Relaxed structures: Pt3PdGe2Si2

A uniaxial stress strained Pt3PdGe2Si2 along [100]. Positive strain is tensile. Indices refer to the conventional cell of the ordered crystal (Pm). The atoms and the rest of the lattice relaxed, so that the only stress is the imposed one.

Pt3PdGe2Si2 (Pm), relaxed in r2SCAN (VASP):
{"group": "Pm", "cell": {"a": 5.695, "b": 3.629, "c": 6.09, "beta": 90.28}, "sites": [["Ge", "1b", 0.3192, 0.5, 0.9165], ["Ge", "1b", 0.8147, 0.5, 0.5857], ["Pd", "1b", 0.5041, 0.5, 0.2983], ["Pt", "1a", 0.4924, 0, 0.6812], ["Pt", "1a", 0.9959, 0, 0.8144], ["Pt", "1b", 0.0041, 0.5, 0.2036], ["Si", "1a", 0.1794, 0, 0.4185], ["Si", "1a", 0.6901, 0, 0.0819]]}

Pt3PdGe2Si2 (Pm), -1.6% uniaxial strain along [100], relaxed in r2SCAN (VASP):
{"group": "Pm", "cell": {"a": 5.604, "b": 3.655, "c": 6.112, "beta": 90.28}, "sites": [["Ge", "1b", 0.3203, 0.5, 0.9159], ["Ge", "1b", 0.816, 0.5, 0.5862], ["Pd", "1b", 0.5022, 0.5, 0.2997], ["Pt", "1a", 0.4933, 0, 0.6816], ["Pt", "1a", 0.996, 0, 0.8142], ["Pt", "1b", 0.0023, 0.5, 0.2024], ["Si", "1a", 0.1799, 0, 0.4164], ["Si", "1a", 0.6898, 0, 0.0837]]}

Pt3PdGe2Si2 (Pm), -1.6% uniaxial strain along [100], relaxed in PBEsol (VASP):
{"group": "Pm", "cell": {"a": 5.561, "b": 3.654, "c": 6.065, "beta": 90.24}, "sites": [["Ge", "1b", 0.3224, 0.5, 0.9145], ["Ge", "1b", 0.8181, 0.5, 0.5872], ["Pd", "1b", 0.498, 0.5, 0.3031], ["Pt", "1a", 0.4963, 0, 0.6806], ["Pt", "1a", 0.9985, 0, 0.8155], ["Pt", "1b", 0.9986, 0.5, 0.1989], ["Si", "1a", 0.1801, 0, 0.4134], ["Si", "1a", 0.6879, 0, 0.0868]]}

Pt3PdGe2Si2 (Pm), -0.8% uniaxial strain along [100], relaxed in r2SCAN (VASP):
{"group": "Pm", "cell": {"a": 5.65, "b": 3.642, "c": 6.1, "beta": 90.28}, "sites": [["Ge", "1b", 0.3197, 0.5, 0.9162], ["Ge", "1b", 0.8153, 0.5, 0.586], ["Pd", "1b", 0.5031, 0.5, 0.299], ["Pt", "1a", 0.4929, 0, 0.6814], ["Pt", "1a", 0.996, 0, 0.8143], ["Pt", "1b", 0.0032, 0.5, 0.2029], ["Si", "1a", 0.1797, 0, 0.4174], ["Si", "1a", 0.69, 0, 0.0828]]}

Pt3PdGe2Si2 (Pm), -0.8% uniaxial strain along [100], relaxed in PBEsol (VASP):
{"group": "Pm", "cell": {"a": 5.607, "b": 3.639, "c": 6.056, "beta": 90.25}, "sites": [["Ge", "1b", 0.3217, 0.5, 0.915], ["Ge", "1b", 0.8173, 0.5, 0.5868], ["Pd", "1b", 0.4986, 0.5, 0.3025], ["Pt", "1a", 0.4963, 0, 0.6806], ["Pt", "1a", 0.9987, 0, 0.8154], ["Pt", "1b", 0.9992, 0.5, 0.1994], ["Si", "1a", 0.1801, 0, 0.4146], ["Si", "1a", 0.6882, 0, 0.0858]]}

Pt3PdGe2Si2 (Pm), +0.8% uniaxial strain along [100], relaxed in r2SCAN (VASP):
{"group": "Pm", "cell": {"a": 5.741, "b": 3.616, "c": 6.079, "beta": 90.29}, "sites": [["Ge", "1b", 0.3186, 0.5, 0.9168], ["Ge", "1b", 0.8141, 0.5, 0.5854], ["Pd", "1b", 0.5051, 0.5, 0.2976], ["Pt", "1a", 0.4919, 0, 0.6811], ["Pt", "1a", 0.9958, 0, 0.8145], ["Pt", "1b", 0.0051, 0.5, 0.2041], ["Si", "1a", 0.1792, 0, 0.4196], ["Si", "1a", 0.6903, 0, 0.0809]]}

Pt3PdGe2Si2 (Pm), +0.8% uniaxial strain along [100], relaxed in PBEsol (VASP):
{"group": "Pm", "cell": {"a": 5.697, "b": 3.608, "c": 6.039, "beta": 90.26}, "sites": [["Ge", "1b", 0.3204, 0.5, 0.9159], ["Ge", "1b", 0.8159, 0.5, 0.5858], ["Pd", "1b", 0.4997, 0.5, 0.3014], ["Pt", "1a", 0.4958, 0, 0.6805], ["Pt", "1a", 0.9988, 0, 0.8154], ["Pt", "1b", 0.0004, 0.5, 0.2004], ["Si", "1a", 0.18, 0, 0.417], ["Si", "1a", 0.6888, 0, 0.0837]]}

Pt3PdGe2Si2 (Pm), +1.6% uniaxial strain along [100], relaxed in r2SCAN (VASP):
{"group": "Pm", "cell": {"a": 5.786, "b": 3.606, "c": 6.066, "beta": 90.3}, "sites": [["Ge", "1b", 0.3178, 0.5, 0.9169], ["Ge", "1b", 0.8136, 0.5, 0.5853], ["Pd", "1b", 0.506, 0.5, 0.2968], ["Pt", "1a", 0.4915, 0, 0.6809], ["Pt", "1a", 0.9959, 0, 0.8147], ["Pt", "1b", 0.006, 0.5, 0.2048], ["Si", "1a", 0.1788, 0, 0.4206], ["Si", "1a", 0.6904, 0, 0.0801]]}

Pt3PdGe2Si2 (Pm), +1.6% uniaxial strain along [100], relaxed in PBEsol (VASP):
{"group": "Pm", "cell": {"a": 5.742, "b": 3.595, "c": 6.028, "beta": 90.26}, "sites": [["Ge", "1b", 0.3198, 0.5, 0.9163], ["Ge", "1b", 0.8152, 0.5, 0.5854], ["Pd", "1b", 0.5002, 0.5, 0.3008], ["Pt", "1a", 0.4956, 0, 0.6804], ["Pt", "1a", 0.999, 0, 0.8154], ["Pt", "1b", 0.0011, 0.5, 0.2009], ["Si", "1a", 0.1799, 0, 0.4181], ["Si", "1a", 0.6892, 0, 0.0827]]}

Pt3PdGe2Si2 (Pm), +1.6% uniaxial strain along [100], other dimensions held, relaxed in r2SCAN (VASP):
{"group": "Pm", "cell": {"a": 5.786, "b": 3.629, "c": 6.09, "beta": 90.29}, "sites": [["Ge", "1b", 0.3173, 0.5, 0.9163], ["Ge", "1b", 0.8131, 0.5, 0.586], ["Pd", "1b", 0.5073, 0.5, 0.2961], ["Pt", "1a", 0.4902, 0, 0.6807], ["Pt", "1a", 0.9947, 0, 0.8146], ["Pt", "1b", 0.007, 0.5, 0.2055], ["Si", "1a", 0.1791, 0, 0.4199], ["Si", "1a", 0.6913, 0, 0.0808]]}

Pt3PdGe2Si2 (Pm), +1.6% uniaxial strain along [100], other dimensions held, relaxed in PBEsol (VASP):
{"group": "Pm", "cell": {"a": 5.742, "b": 3.624, "c": 6.047, "beta": 90.25}, "sites": [["Ge", "1b", 0.3192, 0.5, 0.9153], ["Ge", "1b", 0.8147, 0.5, 0.5864], ["Pd", "1b", 0.5015, 0.5, 0.3001], ["Pt", "1a", 0.4944, 0, 0.6803], ["Pt", "1a", 0.9979, 0, 0.8154], ["Pt", "1b", 0.0022, 0.5, 0.2016], ["Si", "1a", 0.1802, 0, 0.4171], ["Si", "1a", 0.69, 0, 0.0837]]}
